Ti3MoIr2 (Cmmm)

The starting structure is a calculated one from the Alexandria database (agm005706063).

We optimised the atoms and lattice with plane-wave r2SCAN, keeping the symmetry. For comparison we relaxed it with PBEsol.

Computing times, on virtual CPUs of a shared AMD EPYC server
Method | k-points | One run
r2SCAN | 9×9×12 | 70 s on 1 CPU
PBEsol | 9×9×12 | 42 s on 1 CPU
r2SCAN+rVV10+SOC | 9×9×12 | 96 s on 2 CPUs
HSE06 | 7×7×10 | 42 s on 6 CPUs
HISS | 7×7×10 | 48 s on 6 CPUs
PBEsol+DMFT (w2dynamics) | 12×8×8 | not given
One run is the wall time to compute the 6-atom cell from scratch, at fixed geometry with those k-points, plus any analysis of its bands, orbitals and charges, which differs between methods. DMFT's k-points and times are for primitive cells, which can have fewer atoms, and one run covers its bands and all the iterations of its loop.

The plasma energy is the unscreened one, from the bands' slopes on the Fermi surface, which was sampled on a fine grid of its own, and not on the k-mesh. It is not the plasmon's energy, which is shifted by transitions between bands. Among metals that have been measured, Drude fits to optical data mostly come within 10% of such values for simple and noble metals. They are up to about 40% lower for transition metals and their compounds, and lower still for strongly correlated ones. The mean over directions is a root mean square. Spin-orbit coupling can matter with Ir: in tests on metals with 5d elements, it lowered the plasma energy by 5% typically and 17% at most. The resistivity is only the part that phonons cause in a perfect, ordered crystal, by the Boltzmann equation with harmonic phonons and no thermal expansion. In tests, half of 74 compounds measured 1.1 to 2 times r2SCAN's value, or 1.2 to 2.1 times PBEsol's, in part from their defects. A quarter measured more, carbides often several times as much, and a few about a third less than was computed. Spin-orbit coupling is left out, and can matter with Ir: in tests with Ta, W, Re, Ir and Pt, leaving it out put the resistivity 4 to 36% low. The mean over directions is the inverse of the mean conductivity, and is near a polycrystal's value.

Method | Formation energy (eV/atom) | Volume per atom (Å³) | Resistivity from phonons at 300 K (mean over directions), in μΩ cm | Drude plasma energy (mean over directions), in eV
r2SCAN | −0.817 | 14.96 | 18.7 | 3.50
PBEsol | −0.744 | 14.67 | 18.1 | 3.85

It has no band gap in r2SCAN, and the states at the Fermi level are mainly Ti d and Ir d. It has none in HSE06 or HISS either. Dynamical mean-field theory (PBEsol+DMFT in w2dynamics; U = 3.2 eV and J = 0.53 eV on Mo d; U = 3.7 eV and J = 0.57 eV on Ti d) describes the paramagnet at 600 K. Such results depend on U and J. The paramagnet is a Fermi liquid. It has a mass enhancement of 1.1 and no large unscreened d moment.

At 0 K, r2SCAN finds no imaginary vibration in a supercell of 216 atoms.

{"space_group": "Cmmm (No. 65)", "abc_angstrom": [4.399, 13.152, 3.104], "angles": [90, 90, 90], "sites": [["Ti", "2a", 0, 0, 0], ["Ti", "4i", 0, 0.3368, 0], ["Mo", "2c", 0, 0.5, 0.5], ["Ir", "4j", 0, 0.1684, 0.5]]}